Computed properties of Y2Se3 (R-3)

Y2Se3 was built from Sc2Se3 (R-3) by replacing Sc by Y.

VASP relaxed the cell in r2SCAN, with PBE PAW potentials (Se, Y_sv), a 500 eV cutoff, Gaussian smearing of 0.1 eV. That geometry also served for the hybrid HSE06 (VASP). A copy was also relaxed with PBEsol (VASP).

Computing times, on virtual CPUs of a shared Intel Xeon server
Method | k-points | One run
r2SCAN (VASP) | 6×6×6 | not given
r2SCAN (GPAW) | 6×6×6 | 10 min on 8 CPUs
PBEsol (VASP) | 6×6×6 | not given
GLLB-SC (GPAW) | 6×6×6 | 6.7 min on 2 CPUs
TASK (VASP) | 6×6×6 | not given
B3LYP (VASP) | 3×3×3 | not given
HSE06 (VASP) | 6×6×6 | not given
One run is the wall time to compute the 10-atom cell from scratch, at fixed geometry with those k-points, plus any analysis of its bands, orbitals and charges, which differs between methods. HSE06 (VASP) takes its exact exchange from every second k-point along each axis.

The crystal is trigonal (R-3). Its primitive cell in fractional coordinates:
a, b, c = 7.903, 7.903, 7.903 Å; α, β, γ = 53.72°, 53.72°, 53.72°
Y 0 0 0
Y 0.5 0.5 0.5
Y 0.8164 0.8164 0.8164
Y 0.1836 0.1836 0.1836
Se 0.6073 0.8964 0.2301
Se 0.3927 0.1036 0.7699
Se 0.8964 0.2301 0.6073
Se 0.1036 0.7699 0.3927
Se 0.2301 0.6073 0.8964
Se 0.7699 0.3927 0.1036

At 0 K, the machine-learned potential SevenNet-l3i5 finds no imaginary vibration in a supercell of 80 atoms.

Property | Method and value
Band gap (eV) | r2SCAN gives 2.23, HSE06 gives 2.70, PBEsol gives 1.68
Formation energy (eV/atom) | r2SCAN gives −2.193, PBEsol gives −1.872
Volume per atom (Å³) | r2SCAN gives 29.78, PBEsol gives 28.83
Harmonic-mean electron mass (m_e) | r2SCAN gives 0.801, PBEsol gives 0.754
Harmonic-mean hole mass (m_e) | r2SCAN gives 0.50, PBEsol gives 0.43

In r2SCAN the gap is indirect; the valence edge is mainly Se p; the conduction edge is mainly Y d. GLLB-SC in the program GPAW disagrees on the band gap, giving 3.53 eV. RPA@r2SCAN in the program VASP has no result, as it didn't converge within the allowed steps.